Relaxed structures: PtPdSi

Films of PtPdSi with (110) faces were cut to different thicknesses. Each has the bulk's composition, and bare surfaces. The in-plane lattice was held at the bulk's, and all atoms relaxed.

The (110) surface of PtPdSi (F-43m), 4.1 Å film, relaxed in PBE (Quantum ESPRESSO):
6
Lattice="4.055 0 0 0 5.7329 0 0 0 15.0269" pbc="T T F"
Pd 0 4.279 6.422
Pt 0 1.506 6.622
Si 2.028 2.814 6.576
Pt 2.028 4.372 8.405
Si 0 5.68 8.451
Pd 2.028 1.413 8.605

The (110) surface of PtPdSi (F-43m), 6.1 Å film, relaxed in PBE (Quantum ESPRESSO):
9
Lattice="4.055 0 0 0 5.7329 0 0 0 17.0538" pbc="T T F"
Si 2.028 2.832 6.532
Pd 0 4.3 6.538
Pt 0 1.532 6.616
Pd 2.028 1.353 8.527
Pt 2.028 4.275 8.527
Si 0 5.709 8.527
Pt 0 1.532 10.438
Si 2.028 2.832 10.522
Pd 0 4.3 10.515

The (110) surface of PtPdSi (F-43m), 8.1 Å film, relaxed in PBE (Quantum ESPRESSO):
12
Lattice="4.055 0 0 0 5.7329 0 0 0 19.0807" pbc="T T F"
Si 2.028 2.837 6.511
Pd 0 4.292 6.512
Pt 0 1.531 6.621
Pt 2.028 4.287 8.52
Si 0 5.717 8.49
Pd 2.028 1.402 8.591
Pd 0 4.268 10.49
Pt 0 1.421 10.561
Si 2.028 2.85 10.591
Pt 2.028 4.397 12.459
Pd 2.028 1.426 12.569
Si 0 5.704 12.57

The (110) surface of PtPdSi (F-43m), 10.1 Å film, relaxed in PBE (Quantum ESPRESSO):
15
Lattice="4.055 0 0 0 5.7329 0 0 0 21.1077" pbc="T T F"
Si 2.028 2.842 6.493
Pd 0 4.294 6.52
Pt 0 1.533 6.613
Pt 2.028 4.287 8.525
Si 0 5.717 8.481
Pd 2.028 1.401 8.566
Pt 0 1.42 10.554
Si 2.028 2.858 10.554
Pd 0 4.305 10.554
Pd 2.028 1.401 12.542
Pt 2.028 4.287 12.583
Si 0 5.717 12.627
Pt 0 1.533 14.495
Si 2.028 2.842 14.615
Pd 0 4.294 14.588
